Relaxed structures: Mg2CuO3

A uniaxial stress strained Mg2CuO3 along [010]. Positive strain is tensile. The atoms and the rest of the lattice relaxed, so that the only stress is the imposed one.

Mg2CuO3 (Immm), -1.6% uniaxial strain along [010], spin-polarized, relaxed in PBE (VASP):
{"group": "Immm", "cell": {"a": 3.039, "b": 4.175, "c": 9.083}, "sites": [["Cu", "2a", 0, 0, 0], ["Mg", "4i", 0, 0, 0.3351], ["O", "2d", 0, 0.5, 0], ["O", "4j", 0, 0.5, 0.3282]]}

Mg2CuO3 (Immm), -0.8% uniaxial strain along [010], spin-polarized, relaxed in PBE (VASP):
{"group": "Immm", "cell": {"a": 3.027, "b": 4.209, "c": 9.054}, "sites": [["Cu", "2a", 0, 0, 0], ["Mg", "4i", 0, 0, 0.3356], ["O", "2d", 0, 0.5, 0], ["O", "4j", 0, 0.5, 0.3287]]}

Mg2CuO3 (Immm), +0.8% uniaxial strain along [010], spin-polarized, relaxed in PBE (VASP):
{"group": "Immm", "cell": {"a": 3.01, "b": 4.277, "c": 9.004}, "sites": [["Cu", "2a", 0, 0, 0], ["Mg", "4i", 0, 0, 0.3358], ["O", "2d", 0, 0.5, 0], ["O", "4j", 0, 0.5, 0.3292]]}

Mg2CuO3 (Immm), +1.6% uniaxial strain along [010], spin-polarized, relaxed in PBE (VASP):
{"group": "Immm", "cell": {"a": 3.003, "b": 4.311, "c": 8.982}, "sites": [["Cu", "2a", 0, 0, 0], ["Mg", "4i", 0, 0, 0.3359], ["O", "2d", 0, 0.5, 0], ["O", "4j", 0, 0.5, 0.3294]]}

Mg2CuO3 (Immm), +1.6% uniaxial strain along [010], other dimensions held, spin-polarized, relaxed in PBE (VASP):
{"group": "Immm", "cell": {"a": 3.018, "b": 4.311, "c": 9.028}, "sites": [["Cu", "2a", 0, 0, 0], ["Mg", "4i", 0, 0, 0.3359], ["O", "2d", 0, 0.5, 0], ["O", "4j", 0, 0.5, 0.3294]]}
